Computed properties of FeRuCo4Ga8 (P4/mmm)

This crystal was built from FeCo2Ga4 (I4/mmm) by replacing 50% of the Fe by Ru in an ordered pattern.

How was it computed?
r2SCAN: meta-GGA DFT (VASP), gave the structure
PBEsol: plane-wave DFT (GPAW), relaxed for itself
PET-OMat-S: machine-learned potential, relaxed for itself
BEEF-vdW: plane-wave DFT (VASP), at the r2SCAN geometry

Computing times, on virtual CPUs of a shared Intel Xeon server
Method | k-points | One run
r2SCAN (VASP) | 6×6×6 | not given
PBEsol (GPAW) | 6×6×6 | 4.7 min on 8 CPUs
BEEF-vdW (VASP) | 6×6×6 | not given
PET-OMat-S | n/a | under 1 s on 1 CPU
PBEsol+DMFT (w2dynamics) | 6×6×6 | not given
One run is the wall time to compute the 14-atom cell from scratch, at fixed geometry with those k-points, plus any analysis of its bands, orbitals and charges, which differs between methods. DMFT's k-points and times are for primitive cells, which can have fewer atoms, and one run covers its bands and all the iterations of its loop.

r2SCAN tends to overstate a metal's moments. BEEF-vdW is a GGA with nonlocal correlation for dispersion forces, fitted with surface chemistry in mind. The density of states is a broadened average over interpolated bands, and can be 20% or more from the value at the Fermi level itself. The spins were started parallel, and another order may lie lower.

What does the calculation predict?
Property | Method and value
Formation energy (eV/atom) | PBEsol gives −0.275, PET-OMat-S gives −0.225
Spin moment per atom (μB) | PBEsol gives 0.05, BEEF-vdW gives 0.05
Volume per atom (Å³) | PBEsol gives 13.31, PET-OMat-S gives 13.74
Bulk modulus (GPa) | PET-OMat-S gives 150
Density of states within 0.4 eV of E_F (states/eV per atom) | PBEsol gives 0.51, BEEF-vdW gives 0.47

Dynamical mean-field theory (PBEsol+DMFT in w2dynamics; U = 7.3 eV and J = 0.88 eV on Co d; U = 6.6 eV and J = 0.82 eV on Fe d; U = 4.7 eV and J = 0.62 eV on Ru d) describes the paramagnet at 600 K. Such results depend on U and J. The paramagnet is a Fermi liquid. It has a mass enhancement of 1.5 and no large unscreened d moment.

What is known of its stability?
At 0 K, PET-OMat-S finds no imaginary vibration at the zone centre.

Where are the atoms?
The crystal is tetragonal (P4/mmm). Its primitive cell in POSCAR format:
FeRuCo4Ga8
1.0
5.7142 0 0
0 5.7142 0
0 0 5.7723
Ru Fe Co Ga
1 1 4 8
Direct
0 0 0
0.5 0.5 0.5
0 0.5 0
0.5 0 0.5
0.5 0 0
0 0.5 0.5
0.7453 0.7453 0.2505
0.2547 0.2547 0.7495
0.2547 0.7453 0.2505
0.7453 0.2547 0.7495
0.7453 0.7453 0.7495
0.2547 0.2547 0.2505
0.7453 0.2547 0.2505
0.2547 0.7453 0.7495